Computed properties of TaNbMo2As4 (Pmm2)

TaNbMo2As4 was derived from TaNbMo2N4 (Pmm2; itself made from NbN by substitution) by replacing N by As.

How was it computed?
We optimised the atoms and lattice with plane-wave PBEsol in VASP, keeping the symmetry. For comparison we relaxed it with the machine-learned potential PET-OMat-S and LAK (VASP).

Computing times, on virtual CPUs of a shared server
Method | k-points | One run
PBEsol (VASP) | 12×6×7 | 5.1 min on 2 CPUs
LAK (VASP) | 12×6×7 | 2.2 min on 8 CPUs
PET-OMat-S | n/a | under 1 s on 1 CPU
One run is the wall time to compute the 8-atom cell from scratch, at fixed geometry with those k-points, plus any analysis of its bands, orbitals and charges, which differs between methods.

The density of states is a broadened average over interpolated bands, and can be 20% or more from the value at the Fermi level itself.

What does the calculation predict?
Property | Method and value
Formation energy (eV/atom) | PBEsol gives −0.476, PET-OMat-S gives −0.382, LAK gives −0.408
Volume per atom (Å³) | PBEsol gives 16.47, PET-OMat-S gives 17.04, LAK gives 17.28
Bulk modulus (GPa) | PET-OMat-S gives 168
Density of states at E_F (states/eV per atom) | PBEsol gives 0.41, LAK gives 0.39

It has no band gap in PBEsol.

What is known of its stability?
At 0 K, PET-OMat-S finds no imaginary vibration in a supercell of 16 atoms.

Where are the atoms?
The crystal is orthorhombic (Pmm2). Its primitive cell in extended XYZ format, in Å:
8
Lattice="3.3478 0 0 0 6.7758 0 0 0 5.8074" pbc="T T T"
As 0 5.085 3.9
As 0 1.691 3.9
As 1.674 5.081 0.942
As 1.674 1.695 0.942
Nb 0 0 1.943
Mo 1.674 0 4.83
Mo 1.674 3.388 4.827
Ta 0 3.388 1.946